Crystal record: TiTaV2O6 (R3)

The starting structure is a calculated one from the Alexandria database (agm004947529).

Method
VASP relaxed the cell in r2SCAN, with PBE PAW potentials (O, Ti_sv, V_sv, Ta_pv), a 520 eV cutoff, Gaussian smearing of 0.1 eV. A copy was also relaxed with PBEsol (VASP) and the machine-learned potential MACE-MPA-0.

Computing times, on virtual CPUs of a shared Intel Xeon server
Method | k-points | One run
r2SCAN (VASP) | 8×8×8 | not given
r2SCAN (GPAW) | 8×8×8 | 19 min on 8 CPUs
PBEsol (VASP) | 8×8×8 | not given
HSE06 (VASP) | 5×5×5 | not given
MACE-MPA-0 | n/a | under 1 s on 1 CPU
PBEsol+DMFT (w2dynamics) | 8×8×8 | not given
One run is the wall time to compute the 10-atom cell from scratch, at fixed geometry with those k-points, plus any analysis of its bands, orbitals and charges, which differs between methods. DMFT's k-points and times are for primitive cells, which can have fewer atoms, and one run covers its bands and all the iterations of its loop.

r2SCAN tends to overstate a metal's moments. r2SCAN often misses the gap of magnetic compounds like this one. Bulk TiTaV2O6 was computed with parallel spins. At its relaxed geometry under PBEsol, one antiparallel start ends within 15 meV per magnetic atom, so the true order is left open. That test may not hold for r2SCAN, which finds much larger moments.

Properties
Property | Method and value
Formation energy (eV/atom) | r2SCAN gives −2.812
Spin moment per atom (μB) | r2SCAN gives 0.50, PBEsol gives 0.36
Volume per atom (Å³) | r2SCAN gives 10.86, MACE-MPA-0 gives 11.30
Bulk modulus (GPa) | MACE-MPA-0 gives 188

It has no band gap in r2SCAN, and the states at the Fermi level are mainly Ti d and V d. Dynamical mean-field theory (PBEsol+DMFT in w2dynamics; U = 4.6 eV and J = 0.57 eV on Ti d; U = 5.8 eV and J = 0.64 eV on V d; a static U of 8 eV on O p) describes the paramagnet at 600 K. Such results depend on U and J, and some true Mott insulators stay metals. The paramagnet is a bad metal, in which d electrons of V scatter too strongly to form quasiparticles, so it has no mass enhancement. It has unscreened d moments of up to 2.7 μB.

Stability
At 0 K, MACE-MPA-0 finds no imaginary vibration in a supercell of 80 atoms.

Structure
The crystal is trigonal (R3). Its primitive cell in POSCAR format:
TiTaV2O6
1.0
2.5684 1.4829 4.7537
-2.5684 1.4829 4.7537
0 -2.9658 4.7537
O Ti V Ta
6 1 2 1
Direct
0.118 0.7742 0.4038
0.7742 0.4038 0.118
0.4038 0.118 0.7742
0.2794 0.617 0.8975
0.617 0.8975 0.2794
0.8975 0.2794 0.617
0.0028 0.0028 0.0028
0.696 0.696 0.696
0.1943 0.1943 0.1943
0.5028 0.5028 0.5028